Relaxed structures: Sc2InAl2N5

Biaxial strain was applied to Sc2InAl2N5 in the (11-20) plane. Positive strain is tensile. Indices refer to the conventional cell of the ordered crystal (R-3m). The atoms and the rest of the lattice relaxed, so that the only stress is the imposed one.

Sc2InAl2N5 (R-3m), -1.2% biaxial strain in the (11-20) plane, relaxed in PBE (VASP):
{"group": "C2/m", "cell": {"a": 5.312, "b": 3.124, "c": 12.672, "beta": 98.03}, "sites": [["Al", "4i", 0.0997, 0.5, 0.7974], ["In", "2a", 0, 0, 0], ["N", "2d", 0, 0.5, 0.5], ["N", "4i", 0.0995, 0, 0.2915], ["N", "4i", 0.2029, 0.5, 0.1152], ["Sc", "4i", 0.2003, 0, 0.6043]]}

Sc2InAl2N5 (R-3m), -2.4% biaxial strain in the (11-20) plane, relaxed in PBE (VASP):
{"group": "C2/m", "cell": {"a": 5.247, "b": 3.146, "c": 12.518, "beta": 98.03}, "sites": [["Al", "4i", 0.1, 0.5, 0.7975], ["In", "2a", 0, 0, 0], ["N", "2d", 0, 0.5, 0.5], ["N", "4i", 0.1014, 0, 0.2914], ["N", "4i", 0.2009, 0.5, 0.1151], ["Sc", "4i", 0.1993, 0, 0.6044]]}

Sc2InAl2N5 (R-3m), -3.6% biaxial strain in the (11-20) plane, relaxed in PBE (VASP):
{"group": "C2/m", "cell": {"a": 5.183, "b": 3.169, "c": 12.364, "beta": 98.03}, "sites": [["Al", "4i", 0.0999, 0.5, 0.7975], ["In", "2a", 0, 0, 0], ["N", "2d", 0, 0.5, 0.5], ["N", "4i", 0.1035, 0, 0.2913], ["N", "4i", 0.1995, 0.5, 0.115], ["Sc", "4i", 0.1983, 0, 0.6045]]}

Sc2InAl2N5 (R-3m), -3.6% biaxial strain in the (11-20) plane, other dimensions held, relaxed in PBE (VASP):
{"group": "C2/m", "cell": {"a": 5.183, "b": 3.104, "c": 12.364, "beta": 98.03}, "sites": [["Al", "4i", 0.0995, 0.5, 0.7975], ["In", "2a", 0, 0, 0], ["N", "2d", 0, 0.5, 0.5], ["N", "4i", 0.1011, 0, 0.291], ["N", "4i", 0.2018, 0.5, 0.1152], ["Sc", "4i", 0.1995, 0, 0.6046]]}
